Relaxed structures: GaTe

Sheets with different numbers of layers were taken from layered GaTe, stacked as in the bulk. Each sheet stands free in vacuum, and its atoms and in-plane lattice relaxed.

A sheet of GaTe (C2/m), 1 layer, relaxed in PBE+D3(BJ) (GPAW):
12
Lattice="4.1995 0 0 -2.0997 11.6253 0 0 0 18.4478" pbc="T T F"
Te 0 6.335 6.491
Te 2.1 9.955 7.241
Te 2.1 2.766 7.414
Ga 2.1 7.364 7.83
Ga 0 4.284 8.172
Ga 0 10.457 8.876
Ga 2.1 1.169 9.572
Ga 2.1 7.342 10.275
Ga 0 4.261 10.618
Te 0 8.859 11.034
Te 0 1.67 11.207
Te 2.1 5.29 11.957

A sheet of GaTe (C2/m), 2 layers, relaxed in PBE+D3(BJ) (GPAW):
24
Lattice="4.2208 0 0 -2.1104 11.674 0 0 0 25.7218" pbc="T T F"
Te 0 6.492 6.57
Te 2.11 10.13 7.335
Te 2.11 2.906 7.49
Ga 2.11 7.528 7.892
Ga 0 4.423 8.237
Ga 0 10.637 8.96
Ga 2.11 1.311 9.652
Ga 2.11 7.484 10.336
Ga 0 4.427 10.683
Te 0 8.989 11.091
Te 0 1.832 11.271
Te 2.11 5.436 12.013
Te 2.11 10.669 13.708
Te 2.11 2.599 14.451
Te 0 7.116 14.63
Ga 2.11 0.004 15.039
Ga 2.11 8.621 15.385
Ga 0 3.12 16.07
Ga 0 5.468 16.761
Ga 2.11 0.008 17.485
Ga 2.11 8.577 17.83
Te 0 1.525 18.232
Te 2.11 5.975 18.387
Te 0 9.613 19.152
